Relaxed structures: WAl5

The amount of Re in WAl5 was varied, by putting it in place of one W atom in cells of 48 and 24 atoms. In each cell the atoms and the lattice relaxed.

Re substituting for W in WAl5 (P6322), 12.5% Re, relaxed in r2SCAN (our DFT code):
{"group": "P312", "cell": {"a": 9.728, "c": 8.814}, "sites": [["Al", "1a", 0, 0, 0], ["Al", "1b", 0, 0, 0.5], ["Al", "1c", "1/3", "2/3", 0], ["Al", "1f", "2/3", "1/3", 0.5], ["Al", "3j", 0.0003, 0.5001, 0], ["Al", "3j", 0.3333, 0.1667, 0], ["Al", "3k", 0.0005, 0.5003, 0.5], ["Al", "3k", 0.1667, 0.3334, 0.5], ["Al", "6l", 0.0007, 0.1694, 0.2502], ["Al", "6l", 0.1694, 0.501, 0.2509], ["Al", "6l", 0.3308, 0.0007, 0.7503], ["Al", "6l", 0.4998, 0.1682, 0.2502], ["Re", "1d", "1/3", "2/3", 0.5], ["W", "1e", "2/3", "1/3", 0], ["W", "3j", 0.1667, 0.3334, 0], ["W", "3k", 0.3338, 0.1669, 0.5]]}

Re substituting for W in WAl5 (P6322), 12.5% Re, relaxed in PBEsol (our DFT code):
{"group": "P312", "cell": {"a": 9.741, "c": 8.813}, "sites": [["Al", "1b", 0, 0, 0.5], ["Al", "1c", "1/3", "2/3", 0], ["Al", "1d", "1/3", "2/3", 0.5], ["Al", "1e", "2/3", "1/3", 0], ["Al", "3j", 0.1667, 0.3334, 0], ["Al", "3j", 0.3336, 0.1668, 0], ["Al", "3k", 0.0001, 0.5, 0.5], ["Al", "3k", 0.3337, 0.1669, 0.5], ["Al", "6l", 0.0022, 0.1669, 0.2502], ["Al", "6l", 0.0035, 0.3363, 0.7502], ["Al", "6l", 0.1635, 0.4975, 0.2502], ["Al", "6l", 0.5031, 0.1676, 0.2509], ["Re", "1f", "2/3", "1/3", 0.5], ["W", "1a", 0, 0, 0], ["W", "3j", 0.5, 0, 0], ["W", "3k", 0.1664, 0.3328, 0.5]]}

Re substituting for W in WAl5 (P6322), 12.5% Re, relaxed in r2SCAN+SOC (our DFT code):
{"group": "P312", "cell": {"a": 9.727, "c": 8.816}, "sites": [["Al", "1a", 0, 0, 0], ["Al", "1d", "1/3", "2/3", 0.5], ["Al", "1e", "2/3", "1/3", 0], ["Al", "1f", "2/3", "1/3", 0.5], ["Al", "3j", 0.1665, 0.3331, 0], ["Al", "3j", 0.5, 0, 0], ["Al", "3k", 0.1664, 0.3329, 0.5], ["Al", "3k", 0.3333, 0.1666, 0.5], ["Al", "6l", 0.1657, 0.0018, 0.2509], ["Al", "6l", 0.1665, 0.5016, 0.2502], ["Al", "6l", 0.3366, 0.0025, 0.7503], ["Al", "6l", 0.4972, 0.1645, 0.2502], ["Re", "1b", 0, 0, 0.5], ["W", "1c", "1/3", "2/3", 0], ["W", "3j", 0.3333, 0.1666, 0], ["W", "3k", 0.0005, 0.5002, 0.5]]}

Re substituting for W in WAl5 (P6322), 12.5% Re, relaxed in HSE06 (our DFT code):
{"group": "P312", "cell": {"a": 9.751, "c": 8.808}, "sites": [["Al", "1b", 0, 0, 0.5], ["Al", "1c", "1/3", "2/3", 0], ["Al", "1d", "1/3", "2/3", 0.5], ["Al", "1e", "2/3", "1/3", 0], ["Al", "3j", 0.1667, 0.3334, 0], ["Al", "3j", 0.3336, 0.1668, 0], ["Al", "3k", 0.0001, 0.5, 0.5], ["Al", "3k", 0.3338, 0.1669, 0.5], ["Al", "6l", 0.0024, 0.167, 0.2502], ["Al", "6l", 0.0037, 0.3365, 0.7502], ["Al", "6l", 0.1633, 0.4973, 0.2503], ["Al", "6l", 0.5032, 0.1677, 0.251], ["Re", "1f", "2/3", "1/3", 0.5], ["W", "1a", 0, 0, 0], ["W", "3j", 0.5, 0, 0], ["W", "3k", 0.1663, 0.3327, 0.5]]}

Re substituting for W in WAl5 (P6322), 25% Re, relaxed in r2SCAN (our DFT code):
{"group": "P312", "cell": {"a": 4.86, "c": 17.601}, "sites": [["Al", "1a", 0, 0, 0], ["Al", "1b", 0, 0, 0.5], ["Al", "1e", "2/3", "1/3", 0], ["Al", "1f", "2/3", "1/3", 0.5], ["Al", "2g", 0, 0, 0.2502], ["Al", "2h", "1/3", "2/3", 0.2493], ["Al", "6l", 0.0026, 0.3408, 0.124], ["Al", "6l", 0.3383, 0.0004, 0.6253], ["Re", "1c", "1/3", "2/3", 0], ["W", "1d", "1/3", "2/3", 0.5], ["W", "2i", "2/3", "1/3", 0.2487]]}

Re substituting for W in WAl5 (P6322), 25% Re, relaxed in PBEsol (our DFT code):
{"group": "P312", "cell": {"a": 4.866, "c": 17.597}, "sites": [["Al", "1a", 0, 0, 0], ["Al", "1b", 0, 0, 0.5], ["Al", "1e", "2/3", "1/3", 0], ["Al", "1f", "2/3", "1/3", 0.5], ["Al", "2g", 0, 0, 0.2503], ["Al", "2h", "1/3", "2/3", 0.2493], ["Al", "6l", 0.0023, 0.3414, 0.124], ["Al", "6l", 0.3392, 0.0004, 0.6253], ["Re", "1c", "1/3", "2/3", 0], ["W", "1d", "1/3", "2/3", 0.5], ["W", "2i", "2/3", "1/3", 0.2487]]}

Re substituting for W in WAl5 (P6322), 25% Re, relaxed in LDA (GPAW):
{"group": "P312", "cell": {"a": 4.834, "c": 17.458}, "sites": [["Al", "1a", 0, 0, 0], ["Al", "1b", 0, 0, 0.5], ["Al", "1e", "2/3", "1/3", 0], ["Al", "1f", "2/3", "1/3", 0.5], ["Al", "2g", 0, 0, 0.2504], ["Al", "2h", "1/3", "2/3", 0.2493], ["Al", "6l", 0.0023, 0.3415, 0.1241], ["Al", "6l", 0.3394, 0.0005, 0.6253], ["Re", "1c", "1/3", "2/3", 0], ["W", "1d", "1/3", "2/3", 0.5], ["W", "2i", "2/3", "1/3", 0.2487]]}

Re substituting for W in WAl5 (P6322), 25% Re, relaxed in r2SCAN+SOC (our DFT code):
{"group": "P312", "cell": {"a": 4.859, "c": 17.605}, "sites": [["Al", "1a", 0, 0, 0], ["Al", "1b", 0, 0, 0.5], ["Al", "1e", "2/3", "1/3", 0], ["Al", "1f", "2/3", "1/3", 0.5], ["Al", "2g", 0, 0, 0.2502], ["Al", "2h", "1/3", "2/3", 0.2493], ["Al", "6l", 0.0025, 0.3409, 0.1241], ["Al", "6l", 0.3384, 0.0004, 0.6253], ["Re", "1c", "1/3", "2/3", 0], ["W", "1d", "1/3", "2/3", 0.5], ["W", "2i", "2/3", "1/3", 0.2488]]}

Re substituting for W in WAl5 (P6322), 25% Re, relaxed in HSE06 (our DFT code):
{"group": "P312", "cell": {"a": 4.87, "c": 17.589}, "sites": [["Al", "1a", 0, 0, 0], ["Al", "1b", 0, 0, 0.5], ["Al", "1e", "2/3", "1/3", 0], ["Al", "1f", "2/3", "1/3", 0.5], ["Al", "2g", 0, 0, 0.2503], ["Al", "2h", "1/3", "2/3", 0.2492], ["Al", "6l", 0.0021, 0.3419, 0.1239], ["Al", "6l", 0.3395, 0.0004, 0.6253], ["Re", "1c", "1/3", "2/3", 0], ["W", "1d", "1/3", "2/3", 0.5], ["W", "2i", "2/3", "1/3", 0.2487]]}
